Relaxed structures: SrPbF4

In SrPbF4, every Sr atom was replaced by Ca or Ba. Each began in the structure of SrPbF4, and the atoms and the lattice relaxed within its symmetry.

CaPbF4 (R-3m), relaxed in PBE (GPAW):
{"group": "R-3m", "cell": {"a": 4.079, "c": 19.935}, "sites": [["Ca", "3b", 0, 0, 0.5], ["F", "6c", 0, 0, 0.1303], ["F", "6c", 0, 0, 0.3815], ["Pb", "3a", 0, 0, 0]]}

BaPbF4 (R-3m), held on the lattice of SrPbF4, relaxed in PBE (GPAW):
{"group": "R-3m", "cell": {"a": 4.194, "c": 20.509}, "sites": [["Ba", "3b", 0, 0, 0.5], ["F", "6c", 0, 0, 0.1217], ["F", "6c", 0, 0, 0.3715], ["Pb", "3a", 0, 0, 0]]}
